Relaxed structures: BP

A uniaxial stress strained BP along [11-20]. Positive strain is tensile. The atoms and the rest of the lattice relaxed, so that the only stress is the imposed one.

BP (P63mc), -3% uniaxial strain along [11-20], relaxed in PBE (VASP):
{"group": "Cmc2_1", "cell": {"a": 3.102, "b": 5.563, "c": 5.31}, "sites": [["B", "4a", 0, 0.3347, 0.499], ["P", "4a", 0, 0.3344, 0.126]]}

BP (P63mc), -1.5% uniaxial strain along [11-20], relaxed in PBE (VASP):
{"group": "Cmc2_1", "cell": {"a": 3.15, "b": 5.551, "c": 5.307}, "sites": [["B", "4a", 0, 0.334, 0.4993], ["P", "4a", 0, 0.3338, 0.1257]]}

BP (P63mc), +1.5% uniaxial strain along [11-20], relaxed in PBE (VASP):
{"group": "Cmc2_1", "cell": {"a": 3.246, "b": 5.528, "c": 5.3}, "sites": [["B", "4a", 0, 0.3328, 0.9999], ["P", "4a", 0, 0.3328, 0.6251]]}

BP (P63mc), +3% uniaxial strain along [11-20], relaxed in PBE (VASP):
{"group": "Cmc2_1", "cell": {"a": 3.294, "b": 5.517, "c": 5.296}, "sites": [["B", "4a", 0, 0.3323, 0.0002], ["P", "4a", 0, 0.3323, 0.6248]]}

BP (P63mc), +3% uniaxial strain along [11-20], other dimensions held, relaxed in PBE (VASP):
{"group": "Cmc2_1", "cell": {"a": 3.294, "b": 5.54, "c": 5.303}, "sites": [["B", "4a", 0, 0.3324, 0.0002], ["P", "4a", 0, 0.3324, 0.6248]]}
